Relaxed structures: BaMgS2

In BaMgS2, a fraction x of the S atoms was replaced by Se. Every composition used one cell of 8 atoms with 4 of these sites, and the atoms and the lattice relaxed.

BaMgS2 (Pmmn), relaxed in LDA (GPAW):
{"group": "Pmmn", "origin": 2, "cell": {"a": 4.143, "b": 4.971, "c": 9.358}, "sites": [["Ba", "2a", 0.25, 0.25, 0.8264], ["Mg", "2a", 0.25, 0.25, 0.4122], ["S", "2a", 0.25, 0.25, 0.1512], ["S", "2b", 0.25, 0.75, 0.4368]]}

BaMgS2 (Pmmn), relaxed in vdW-DF3-opt1 (Quantum ESPRESSO):
{"group": "Pmmn", "origin": 2, "cell": {"a": 4.188, "b": 5.026, "c": 9.452}, "sites": [["Ba", "2a", 0.25, 0.25, 0.8265], ["Mg", "2a", 0.25, 0.25, 0.4122], ["S", "2a", 0.25, 0.25, 0.1515], ["S", "2b", 0.25, 0.75, 0.4377]]}

BaMgS2 (Pmmn), relaxed in r2SCAN+SOC (our DFT code):
{"group": "Pmmn", "origin": 2, "cell": {"a": 4.248, "b": 5.054, "c": 9.508}, "sites": [["Ba", "2a", 0.25, 0.25, 0.8262], ["Mg", "2a", 0.25, 0.25, 0.4134], ["S", "2a", 0.25, 0.25, 0.1531], ["S", "2b", 0.25, 0.75, 0.44]]}

Ba2Mg2SeS3 (Pmm2), relaxed in PBEsol (our DFT code):
{"group": "Pmm2", "cell": {"a": 4.212, "b": 5.053, "c": 9.555}, "sites": [["Ba", "1a", 0, 0, 0.1793], ["Ba", "1d", 0.5, 0.5, 0.8279], ["Mg", "1a", 0, 0, 0.5808], ["Mg", "1d", 0.5, 0.5, 0.4116], ["S", "1b", 0, 0.5, 0.561], ["S", "1c", 0.5, 0, 0.435], ["S", "1d", 0.5, 0.5, 0.153], ["Se", "1a", 0, 0, 0.8514]]}

BaMgSeS (Pmm2), relaxed in HSE06 (our DFT code):
{"group": "Pmm2", "cell": {"a": 4.315, "b": 5.173, "c": 9.722}, "sites": [["Ba", "1a", 0, 0, 0.1729], ["Ba", "1d", 0.5, 0.5, 0.8258], ["Mg", "1a", 0, 0, 0.5893], ["Mg", "1d", 0.5, 0.5, 0.413], ["S", "1a", 0, 0, 0.8461], ["S", "1c", 0.5, 0, 0.4393], ["Se", "1b", 0, 0.5, 0.5638], ["Se", "1d", 0.5, 0.5, 0.1497]]}

BaMgSeS (Pmm2), relaxed in PBEsol (our DFT code):
{"group": "Pmm2", "cell": {"a": 4.247, "b": 5.14, "c": 9.663}, "sites": [["Ba", "1a", 0, 0, 0.1723], ["Ba", "1d", 0.5, 0.5, 0.8269], ["Mg", "1a", 0, 0, 0.59], ["Mg", "1d", 0.5, 0.5, 0.4117], ["S", "1a", 0, 0, 0.8485], ["S", "1c", 0.5, 0, 0.4356], ["Se", "1b", 0, 0.5, 0.5673], ["Se", "1d", 0.5, 0.5, 0.1477]]}

BaMgSeS (Pmm2), relaxed in r2SCAN (our DFT code):
{"group": "Pmm2", "cell": {"a": 4.325, "b": 5.18, "c": 9.731}, "sites": [["Ba", "1a", 0, 0, 0.1732], ["Ba", "1d", 0.5, 0.5, 0.8257], ["Mg", "1a", 0, 0, 0.5889], ["Mg", "1d", 0.5, 0.5, 0.4133], ["S", "1a", 0, 0, 0.846], ["S", "1c", 0.5, 0, 0.4397], ["Se", "1b", 0, 0.5, 0.5631], ["Se", "1d", 0.5, 0.5, 0.15]]}

BaMgSeS (Pmm2), relaxed in LDA (GPAW):
{"group": "Pmm2", "cell": {"a": 4.213, "b": 5.091, "c": 9.581}, "sites": [["Ba", "1a", 0, 0, 0.1731], ["Ba", "1d", 0.5, 0.5, 0.8264], ["Mg", "1a", 0, 0, 0.5899], ["Mg", "1d", 0.5, 0.5, 0.4118], ["S", "1a", 0, 0, 0.8481], ["S", "1c", 0.5, 0, 0.4363], ["Se", "1b", 0, 0.5, 0.5662], ["Se", "1d", 0.5, 0.5, 0.1481]]}

BaMgSeS (Pmm2), relaxed in vdW-DF3-opt1 (Quantum ESPRESSO):
{"group": "Pmm2", "cell": {"a": 4.261, "b": 5.151, "c": 9.679}, "sites": [["Ba", "1a", 0, 0, 0.1731], ["Ba", "1d", 0.5, 0.5, 0.8263], ["Mg", "1a", 0, 0, 0.59], ["Mg", "1d", 0.5, 0.5, 0.4118], ["S", "1a", 0, 0, 0.8479], ["S", "1c", 0.5, 0, 0.4372], ["Se", "1b", 0, 0.5, 0.5654], ["Se", "1d", 0.5, 0.5, 0.1483]]}

BaMgSeS (Pmm2), relaxed in r2SCAN+SOC (our DFT code):
{"group": "Pmm2", "cell": {"a": 4.324, "b": 5.18, "c": 9.731}, "sites": [["Ba", "1a", 0, 0, 0.1732], ["Ba", "1d", 0.5, 0.5, 0.8258], ["Mg", "1a", 0, 0, 0.5889], ["Mg", "1d", 0.5, 0.5, 0.4133], ["S", "1a", 0, 0, 0.846], ["S", "1c", 0.5, 0, 0.4397], ["Se", "1b", 0, 0.5, 0.5632], ["Se", "1d", 0.5, 0.5, 0.15]]}

Ba2Mg2Se3S (Pmm2), relaxed in PBEsol (our DFT code):
{"group": "Pmm2", "cell": {"a": 4.272, "b": 5.178, "c": 9.779}, "sites": [["Ba", "1a", 0, 0, 0.1787], ["Ba", "1d", 0.5, 0.5, 0.8281], ["Mg", "1a", 0, 0, 0.5822], ["Mg", "1d", 0.5, 0.5, 0.4113], ["S", "1c", 0.5, 0, 0.434], ["Se", "1a", 0, 0, 0.8507], ["Se", "1b", 0, 0.5, 0.5655], ["Se", "1d", 0.5, 0.5, 0.1496]]}

Ba2Mg2Se3S (Pmm2), relaxed in r2SCAN (our DFT code):
{"group": "Pmm2", "cell": {"a": 4.349, "b": 5.218, "c": 9.856}, "sites": [["Ba", "1a", 0, 0, 0.1794], ["Ba", "1d", 0.5, 0.5, 0.8271], ["Mg", "1a", 0, 0, 0.5812], ["Mg", "1d", 0.5, 0.5, 0.4127], ["S", "1c", 0.5, 0, 0.4382], ["Se", "1a", 0, 0, 0.8483], ["Se", "1b", 0, 0.5, 0.561], ["Se", "1d", 0.5, 0.5, 0.1521]]}

BaMgSe2 (Pmmn), relaxed in PBEsol (our DFT code):
{"group": "Pmmn", "origin": 2, "cell": {"a": 4.31, "b": 5.258, "c": 9.875}, "sites": [["Ba", "2a", 0.25, 0.25, 0.8278], ["Mg", "2a", 0.25, 0.25, 0.4099], ["Se", "2a", 0.25, 0.25, 0.1482], ["Se", "2b", 0.25, 0.75, 0.4321]]}

BaMgSe2 (Pmmn), relaxed in r2SCAN (our DFT code):
{"group": "Pmmn", "origin": 2, "cell": {"a": 4.389, "b": 5.3, "c": 9.944}, "sites": [["Ba", "2a", 0.25, 0.25, 0.8268], ["Mg", "2a", 0.25, 0.25, 0.4114], ["Se", "2a", 0.25, 0.25, 0.1506], ["Se", "2b", 0.25, 0.75, 0.4361]]}

BaMgSe2 (Pmmn), relaxed in LDA (GPAW):
{"group": "Pmmn", "origin": 2, "cell": {"a": 4.272, "b": 5.207, "c": 9.79}, "sites": [["Ba", "2a", 0.25, 0.25, 0.8273], ["Mg", "2a", 0.25, 0.25, 0.41], ["Se", "2a", 0.25, 0.25, 0.1485], ["Se", "2b", 0.25, 0.75, 0.4329]]}

BaMgSe2 (Pmmn), relaxed in r2SCAN+SOC (our DFT code):
{"group": "Pmmn", "origin": 2, "cell": {"a": 4.389, "b": 5.3, "c": 9.945}, "sites": [["Ba", "2a", 0.25, 0.25, 0.8269], ["Mg", "2a", 0.25, 0.25, 0.4114], ["Se", "2a", 0.25, 0.25, 0.1506], ["Se", "2b", 0.25, 0.75, 0.436]]}
